Relaxed structures: LiMgAs

Superlattices of LiMgAs and LiMgP were built with (001) interfaces. Each has n planes of As and then n of P, and n was varied. Each stands free: its atoms and lattice relaxed, so the two kinds of layer share one in-plane lattice. The two pure crystals are given unstrained, in the same structure.

LiMgAs (F-43m), relaxed in rSCAN (GPAW):
{"group": "F-43m", "cell": {"a": 6.172}, "sites": [["As", "4c", 0.25, 0.25, 0.25], ["Li", "4a", 0, 0, 0], ["Mg", "4b", 0, 0, 0.5]]}

Li2Mg2AsP (P-4m2), 1 + 1 superlattice, relaxed in PBEsol (VASP):
{"group": "P-4m2", "cell": {"a": 4.285, "c": 6.062}, "sites": [["As", "1c", 0.5, 0.5, 0.5], ["Li", "2g", 0, 0.5, 0.2484], ["Mg", "2g", 0, 0.5, 0.7571], ["P", "1a", 0, 0, 0]]}

Li2Mg2AsP (P-4m2), 1 + 1 superlattice, relaxed in LDA (GPAW):
{"group": "P-4m2", "cell": {"a": 4.24, "c": 5.998}, "sites": [["As", "1c", 0.5, 0.5, 0.5], ["Li", "2g", 0, 0.5, 0.2484], ["Mg", "2g", 0, 0.5, 0.7568], ["P", "1a", 0, 0, 0]]}

Li2Mg2AsP (P-4m2), 1 + 1 superlattice, relaxed in rSCAN (GPAW):
{"group": "P-4m2", "cell": {"a": 4.299, "c": 6.082}, "sites": [["As", "1c", 0.5, 0.5, 0.5], ["Li", "2g", 0, 0.5, 0.2487], ["Mg", "2g", 0, 0.5, 0.7568], ["P", "1a", 0, 0, 0]]}

Li2Mg2AsP (P-4m2), 2 + 2 superlattice, relaxed in r2SCAN (VASP):
{"group": "P-4m2", "cell": {"a": 4.29, "c": 12.136}, "sites": [["As", "2g", 0, 0.5, 0.6277], ["Li", "1b", 0.5, 0.5, 0], ["Li", "1c", 0.5, 0.5, 0.5], ["Li", "2e", 0, 0, 0.2456], ["Mg", "1a", 0, 0, 0], ["Mg", "1d", 0, 0, 0.5], ["Mg", "2f", 0.5, 0.5, 0.2443], ["P", "2g", 0, 0.5, 0.1222]]}

Li2Mg2AsP (P-4m2), 2 + 2 superlattice, relaxed in PBEsol (VASP):
{"group": "P-4m2", "cell": {"a": 4.284, "c": 12.126}, "sites": [["As", "2g", 0, 0.5, 0.6279], ["Li", "1b", 0.5, 0.5, 0], ["Li", "1c", 0.5, 0.5, 0.5], ["Li", "2e", 0, 0, 0.2457], ["Mg", "1a", 0, 0, 0], ["Mg", "1d", 0, 0, 0.5], ["Mg", "2f", 0.5, 0.5, 0.244], ["P", "2g", 0, 0.5, 0.1221]]}

LiMgP (F-43m), relaxed in r2SCAN (VASP):
{"group": "F-43m", "cell": {"a": 5.977}, "sites": [["Li", "4a", 0, 0, 0], ["Mg", "4b", 0, 0, 0.5], ["P", "4c", 0.25, 0.25, 0.25]]}
